Relaxed structures from a DFT study of Co on Al's site in Al2O3 (R-3c)

They can include metastable forms, forms that only their symmetry keeps from distorting, and reference structures, such as a clean host or a free molecule. Many lattices were held, and may come from another functional.

A supercell with the defect (31 Al, 1 Co and 48 O atoms, charge -1, net moment 3 μB), relaxed in r2SCAN:
80
Lattice="-4.7539 -8.2341 0 -9.5079 0 0 -4.7539 -2.7447 -8.6536" pbc="T T T"
Al -14.262 -8.234 -8.41
Al -9.506 -8.222 -8.414
Al -11.875 -4.124 -8.414
Al -7.142 -4.121 -8.414
O -13.374 -9.591 -7.57
O -8.504 -9.486 -7.609
O -15.881 -8.323 -7.57
O -11.153 -8.343 -7.571
O -13.531 -6.786 -7.57
O -8.772 -6.734 -7.575
O -10.956 -5.503 -7.575
O -6.213 -5.487 -7.572
O -13.471 -4.361 -7.608
O -8.796 -4.227 -7.575
O -11.158 -2.635 -7.572
O -6.548 -2.62 -7.609
Co -4.754 -2.745 -6.845
Al -11.892 -6.869 -6.73
Al -7.121 -6.864 -6.73
Al -9.511 -2.735 -6.73
Al -16.665 -9.616 -6.252
Al -11.864 -9.624 -6.252
Al -14.257 -5.462 -6.252
Al -9.508 -5.489 -6.253
O -14.994 -9.717 -5.405
O -12.613 -8.128 -5.406
O -7.857 -8.115 -5.402
O -15.179 -6.86 -5.405
O -10.427 -6.857 -5.405
O -12.607 -5.609 -5.402
O -7.863 -5.603 -5.406
O -10.234 -4.01 -5.406
O -8.061 -2.747 -5.402
O -10.281 -9.674 -5.34
O -5.498 -4.068 -5.34
O -12.745 -2.728 -5.34
Al -14.262 -8.234 -4.575
Al -9.51 -8.231 -4.561
Al -11.881 -4.117 -4.561
Al -7.133 -4.12 -4.561
Al -4.754 -2.745 -4.154
Al -11.887 -6.862 -4.089
Al -7.13 -6.863 -4.089
Al -9.507 -2.743 -4.089
O -10.975 -8.218 -3.22
O -6.209 -8.235 -3.244
O -13.535 -6.973 -3.244
O -8.783 -6.967 -3.249
O -11.151 -5.376 -3.25
O -6.412 -5.394 -3.22
O -8.589 -4.123 -3.25
O -3.828 -4.111 -3.242
O -11.137 -2.854 -3.22
O -6.4 -2.863 -3.241
O -8.78 -1.258 -3.244
O -4.034 -1.258 -3.242
Al -9.508 -5.489 -2.401
Al -4.745 -5.483 -2.407
Al -7.13 -1.383 -2.407
Al -2.387 -1.368 -2.407
Al -14.262 -8.234 -1.917
Al -9.518 -8.236 -1.931
Al -11.882 -4.107 -1.931
Al -7.124 -4.125 -1.931
O -12.616 -8.348 -1.073
O -7.876 -8.346 -1.11
O -5.48 -6.753 -1.074
O -10.24 -6.749 -1.086
O -12.796 -5.475 -1.11
O -8.052 -5.494 -1.086
O -10.232 -4.228 -1.086
O -5.478 -4.23 -1.079
O -7.852 -2.65 -1.11
O -3.107 -2.631 -1.08
O -10.428 -1.369 -1.073
O -5.677 -1.376 -1.079
Al -7.148 -6.872 -0.237
Al -11.885 -6.842 -0.237
Al -9.491 -2.754 -0.236
Al -4.754 -2.745 -0.237

A supercell with the defect (63 Al, 1 Co and 96 O atoms, charge -1, net moment 3 μB), relaxed in r2SCAN:
160
Lattice="9.5079 -5.4894 -4.3268 0 10.9788 -4.3268 9.5079 5.4894 4.3268" pbc="T T T"
Co 9.508 5.489 -6.844
Al 9.511 2.775 -6.25
Al 7.155 6.844 -6.25
Al 11.857 6.849 -6.25
O 8.78 -1.479 -5.411
O 8.586 1.37 -5.41
O 11.166 2.627 -5.405
O 6.2 5.485 -5.405
O 13.536 6.75 -5.41
O 6.401 8.347 -5.411
O 11.157 8.356 -5.405
O 8.763 4.167 -5.336
O 11.025 5.506 -5.336
O 8.735 6.795 -5.336
Al 9.51 0.008 -4.571
Al 7.129 4.112 -4.559
Al 11.89 4.118 -4.559
Al 4.76 8.229 -4.571
Al 9.505 8.238 -4.559
Al 14.254 8.232 -4.571
Al 9.508 -2.731 -4.086
Al 7.131 1.372 -4.086
Al 11.885 1.375 -4.092
Al 4.756 5.488 -4.092
Al 9.508 5.489 -4.148
Al 14.262 5.49 -4.086
Al 2.389 9.599 -4.086
Al 7.13 9.606 -4.086
Al 11.882 9.605 -4.092
Al 16.626 9.6 -4.086
O 10.516 -3.995 -3.282
O 10.237 -1.24 -3.25
O 3.315 8.222 -3.25
O 0.79 9.358 -3.282
O 14.971 9.486 -3.25
O 17.217 11.104 -3.282
O 7.859 -2.85 -3.246
O 5.481 -1.255 -3.246
O 8.049 0 -3.244
O 12.805 0.002 -3.249
O 5.48 1.261 -3.245
O 10.234 1.27 -3.247
O 7.844 2.84 -3.219
O 12.617 2.853 -3.244
O 5.67 4.115 -3.244
O 10.434 4.12 -3.231
O 15.184 4.115 -3.245
O 3.107 5.377 -3.249
O 7.859 5.372 -3.231
O 12.634 5.373 -3.219
O 5.49 6.97 -3.247
O 10.23 6.976 -3.232
O 14.992 6.971 -3.244
O 12.798 8.228 -3.247
O 17.554 8.232 -3.246
O 8.045 8.254 -3.219
O 5.483 9.498 -3.244
O 10.236 9.5 -3.244
O 3.11 11.087 -3.246
O 7.86 11.092 -3.245
O 12.611 11.089 -3.249
Al 7.131 -1.379 -2.4
Al 11.886 -1.38 -2.409
Al 4.754 2.745 -2.404
Al 14.261 2.744 -2.404
Al 9.507 2.754 -2.408
Al 2.369 6.864 -2.409
Al 7.139 6.858 -2.408
Al 11.877 6.856 -2.408
Al 16.644 6.865 -2.4
Al 4.748 10.982 -2.4
Al 9.508 10.979 -2.404
Al 14.267 10.984 -2.409
Al 4.753 0 -1.924
Al 9.508 0.004 -1.927
Al 14.254 0.001 -1.933
Al 2.381 4.123 -1.933
Al 7.135 4.119 -1.924
Al 11.881 4.119 -1.924
Al 16.639 4.116 -1.924
Al 4.757 8.232 -1.927
Al 9.507 8.23 -1.924
Al 14.258 8.233 -1.927
Al 11.888 12.344 -1.933
Al 7.131 12.352 -1.924
O 3.837 -1.376 -1.084
O 8.587 -1.361 -1.077
O 13.34 -1.368 -1.081
O 1.65 -0.111 -1.076
O 6.4 -0.108 -1.081
O 11.157 -0.106 -1.086
O 15.893 -0.112 -1.111
O 4.028 1.485 -1.085
O 8.781 1.484 -1.079
O 13.527 1.485 -1.092
O 18.287 1.485 -1.076
O 6.211 2.746 -1.078
O 10.963 2.746 -1.08
O 15.715 2.746 -1.085
O 1.464 2.761 -1.111
O 4.03 4.01 -1.092
O 8.779 4.006 -1.073
O 13.532 4.006 -1.078
O 1.653 5.599 -1.081
O 6.404 5.6 -1.08
O 11.157 5.6 -1.073
O 15.909 5.597 -1.081
O 3.837 6.859 -1.086
O 8.587 6.862 -1.073
O 13.34 6.862 -1.079
O 6.403 8.121 -1.079
O 11.156 8.122 -1.08
O 15.901 8.117 -1.077
O 4.035 9.712 -1.077
O 8.78 9.716 -1.078
O 13.529 9.715 -1.086
O 6.213 10.979 -1.081
O 10.965 10.972 -1.092
O 8.78 12.237 -1.085
O 13.53 12.237 -1.081
O 6.398 13.833 -1.084
O 11.166 13.819 -1.111
O 8.586 15.095 -1.076
Al 2.38 1.394 -0.236
Al 7.133 1.371 -0.24
Al 11.884 1.373 -0.245
Al 16.618 1.364 -0.236
Al 4.755 5.49 -0.245
Al 9.508 5.489 -0.235
Al 14.261 5.492 -0.24
Al 7.129 9.605 -0.24
Al 11.885 9.605 -0.245
Al 9.525 13.71 -0.236
Al 4.766 2.748 0.239
Al 9.508 2.745 0.239
Al 14.252 2.753 0.239
Al 7.131 6.862 0.239
Al 11.885 6.862 0.239
Al 9.505 10.967 0.239
O 5.68 1.37 1.081
O 10.425 1.368 1.075
O 15.142 1.399 1.083
O 7.859 2.636 1.084
O 12.606 2.636 1.071
O 3.148 2.656 1.083
O 5.487 4.233 1.071
O 10.233 4.228 1.084
O 8.053 5.492 1.084
O 12.803 5.488 1.084
O 10.237 6.748 1.084
O 5.48 6.755 1.075
O 7.861 8.343 1.084
O 12.618 8.345 1.075
O 10.43 9.6 1.071
O 7.854 10.864 1.081
O 10.233 12.414 1.083
Al 7.129 4.124 1.926
Al 11.88 4.112 1.926
Al 9.514 8.233 1.926
Al 9.508 5.489 2.416

A supercell with the defect (31 Al, 1 Co and 48 O atoms, charge -1, net moment 3 μB), relaxed in HSE06:
80
Lattice="-4.7509 -8.2288 0 -9.5018 0 0 -4.7509 -2.7429 -8.6486" pbc="T T T"
Al -14.253 -8.229 -8.405
Al -9.499 -8.216 -8.41
Al -11.868 -4.123 -8.41
Al -7.139 -4.118 -8.41
O -13.366 -9.585 -7.566
O -8.498 -9.481 -7.607
O -15.871 -8.318 -7.565
O -11.146 -8.337 -7.568
O -13.523 -6.781 -7.566
O -8.767 -6.729 -7.572
O -10.949 -5.5 -7.572
O -6.21 -5.483 -7.568
O -13.464 -4.358 -7.606
O -8.791 -4.225 -7.571
O -11.151 -2.634 -7.568
O -6.545 -2.617 -7.607
Co -4.751 -2.743 -6.835
Al -11.884 -6.865 -6.728
Al -7.116 -6.859 -6.728
Al -9.506 -2.733 -6.728
Al -16.653 -9.608 -6.248
Al -11.859 -9.617 -6.248
Al -14.248 -5.461 -6.248
Al -9.502 -5.486 -6.249
O -14.984 -9.712 -5.403
O -12.606 -8.122 -5.403
O -7.853 -8.11 -5.4
O -15.17 -6.856 -5.403
O -10.421 -6.853 -5.403
O -12.598 -5.605 -5.399
O -7.858 -5.6 -5.403
O -10.227 -4.007 -5.404
O -8.056 -2.746 -5.399
O -10.275 -9.669 -5.338
O -5.494 -4.065 -5.338
O -12.738 -2.726 -5.338
Al -14.253 -8.229 -4.573
Al -9.505 -8.227 -4.561
Al -11.874 -4.113 -4.561
Al -7.127 -4.119 -4.561
Al -11.879 -6.857 -4.087
Al -7.126 -6.859 -4.087
Al -9.501 -2.741 -4.087
Al -4.751 -2.743 -4.147
O -10.969 -8.212 -3.219
O -6.205 -8.23 -3.244
O -13.526 -6.968 -3.243
O -8.779 -6.963 -3.248
O -11.144 -5.371 -3.249
O -6.408 -5.391 -3.219
O -8.584 -4.121 -3.249
O -3.825 -4.108 -3.24
O -11.13 -2.852 -3.218
O -6.396 -2.861 -3.24
O -8.775 -1.257 -3.244
O -4.032 -1.257 -3.24
Al -9.502 -5.486 -2.401
Al -4.742 -5.48 -2.407
Al -7.126 -1.382 -2.407
Al -2.385 -1.367 -2.407
Al -14.253 -8.229 -1.917
Al -9.513 -8.231 -1.93
Al -11.874 -4.104 -1.93
Al -7.119 -4.123 -1.93
O -12.608 -8.344 -1.074
O -7.872 -8.341 -1.11
O -10.234 -6.744 -1.086
O -5.476 -6.749 -1.074
O -12.788 -5.471 -1.111
O -8.047 -5.491 -1.086
O -10.225 -4.225 -1.086
O -5.474 -4.227 -1.079
O -7.847 -2.649 -1.111
O -3.106 -2.629 -1.08
O -10.423 -1.368 -1.074
O -5.674 -1.375 -1.079
Al -7.143 -6.868 -0.238
Al -11.879 -6.838 -0.238
Al -9.484 -2.752 -0.238
Al -4.751 -2.743 -0.239

A supercell with the defect (31 Al, 1 Co and 48 O atoms, charge -1, net moment 3 μB), relaxed in PBEsol:
80
Lattice="-4.7727 -8.2666 0 -9.5455 0 0 -4.7727 -2.7555 -8.6721" pbc="T T T"
Al -14.319 -8.266 -8.426
Al -9.545 -8.257 -8.429
Al -11.925 -4.138 -8.429
Al -7.168 -4.137 -8.428
O -13.422 -9.63 -7.588
O -8.542 -9.534 -7.623
O -15.947 -8.361 -7.587
O -11.199 -8.376 -7.589
O -13.587 -6.807 -7.588
O -8.809 -6.76 -7.592
O -10.999 -5.524 -7.592
O -6.237 -5.51 -7.59
O -13.531 -4.369 -7.622
O -8.83 -4.245 -7.591
O -11.202 -2.644 -7.59
O -6.564 -2.629 -7.623
Co -4.773 -2.756 -6.851
Al -11.94 -6.896 -6.748
Al -7.149 -6.893 -6.748
Al -9.548 -2.745 -6.748
Al -16.736 -9.658 -6.265
Al -11.905 -9.664 -6.265
Al -14.315 -5.478 -6.265
Al -9.546 -5.511 -6.264
O -15.054 -9.758 -5.419
O -10.316 -9.716 -5.354
O -12.661 -8.16 -5.419
O -7.887 -8.147 -5.415
O -15.241 -6.885 -5.419
O -10.471 -6.884 -5.418
O -12.657 -5.633 -5.415
O -7.894 -5.628 -5.418
O -5.52 -4.078 -5.354
O -10.273 -4.024 -5.419
O -8.094 -2.757 -5.415
O -12.802 -2.742 -5.354
Al -14.319 -8.267 -4.59
Al -9.546 -8.263 -4.575
Al -11.929 -4.135 -4.575
Al -7.163 -4.136 -4.575
Al -4.774 -2.755 -4.16
Al -11.934 -6.89 -4.096
Al -7.157 -6.89 -4.096
Al -9.546 -2.753 -4.096
O -6.232 -8.267 -3.253
O -13.59 -7.002 -3.252
O -8.818 -6.996 -3.257
O -11.197 -5.396 -3.257
O -8.622 -4.138 -3.258
O -8.816 -1.261 -3.253
O -11.016 -8.25 -3.229
O -6.439 -5.413 -3.229
O -3.842 -4.127 -3.249
O -11.183 -2.867 -3.228
O -6.426 -2.875 -3.249
O -4.051 -1.262 -3.249
Al -9.546 -5.511 -2.41
Al -4.765 -5.505 -2.415
Al -7.158 -1.387 -2.415
Al -2.396 -1.374 -2.415
Al -14.319 -8.267 -1.919
Al -9.555 -8.269 -1.932
Al -11.93 -4.124 -1.932
Al -7.153 -4.14 -1.932
O -12.664 -8.383 -1.078
O -7.904 -8.381 -1.11
O -10.279 -6.774 -1.089
O -5.501 -6.778 -1.079
O -12.85 -5.498 -1.111
O -8.086 -5.515 -1.089
O -10.272 -4.247 -1.089
O -5.499 -4.248 -1.082
O -7.883 -2.657 -1.111
O -3.119 -2.64 -1.083
O -10.472 -1.375 -1.078
O -5.701 -1.381 -1.082
Al -11.933 -6.872 -0.241
Al -7.174 -6.898 -0.241
Al -9.53 -2.764 -0.241
Al -4.773 -2.756 -0.242
